Orthorhombic Rh2Cu3Pt3 from first principles

Rh2Cu3Pt3 was derived from RhPt3 (I4/mmm) by replacing 50% of the Pt by Ir in an ordered pattern, then replacing Ir by Cu.

Method
We optimised the atoms and lattice with plane-wave r2SCAN in our DFT code, keeping the symmetry. We then ran the hybrid HSE06 (our DFT code) on the result. For comparison we relaxed it with PBEsol (our DFT code) and the machine-learned potential PET-OMAD-S.

Computing times, on virtual CPUs of a shared AMD EPYC server
Method | k-points | One run
r2SCAN (our DFT code) | 9×9×7 | 2.7 min on 1 CPU
r2SCAN (GPAW) | 9×9×7 | not given
PBEsol (our DFT code) | 9×9×7 | 92 s on 1 CPU
OFR2 (VASP) | 9×9×7 | not given
r2SCAN+SOC (our DFT code) | 9×9×7 | 2.5 min on 2 CPUs
HSE06 (our DFT code) | 7×7×6 | 82 s on 6 CPUs
HISS (our DFT code) | 7×7×6 | 84 s on 6 CPUs
PET-OMAD-S | n/a | under 1 s on 1 CPU
One run is the wall time to compute the 8-atom cell from scratch, at fixed geometry with those k-points, plus any analysis of its bands, orbitals and charges, which differs between methods.

HSE06 tends to make a metal's bands too wide and its moments too large, so a GGA is often nearer to measurement. The density of states is a broadened average over interpolated bands, and can be 20% or more from the value at the Fermi level itself.

Structure
The crystal is orthorhombic (C222). Its primitive cell in POSCAR format:
Rh2Cu3Pt3
1.0
-1.8991 -1.8991 -3.7768
-1.8991 -1.8991 3.7768
-3.8005 3.8005 0
Rh Cu Pt
2 3 3
Direct
0 0 0
0.5 0.5 0.5
0.5 0.5 0
0.5 0 0.7507
0 0.5 0.2493
0 0 0.5
0.5 0 0.2415
0 0.5 0.7585

Properties
Formation energy (eV/atom): r2SCAN gives −0.048, PBEsol gives −0.020, PET-OMAD-S gives −0.026
Volume per atom (Å³): r2SCAN gives 13.63, PBEsol gives 13.41, PET-OMAD-S gives 13.38
Bulk modulus (GPa): PBEsol gives 243, PET-OMAD-S gives 230
Density of states at E_F (states/eV per atom): r2SCAN gives 1.14, HSE06 gives 0.68, PBEsol gives 1.23
Shear modulus (GPa): PBEsol gives 83, PET-OMAD-S gives 76
Debye temperature from elasticity (K): PBEsol gives 330, PET-OMAD-S gives 315
Highest phonon at Γ (cm⁻¹): PBEsol gives 238, PET-OMAD-S gives 234

It has no band gap in r2SCAN, and the states at the Fermi level are mainly Rh d and Pt d. It has none in HSE06 or HISS either.

Stability
At 0 K, PBEsol finds no imaginary vibration at the zone centre.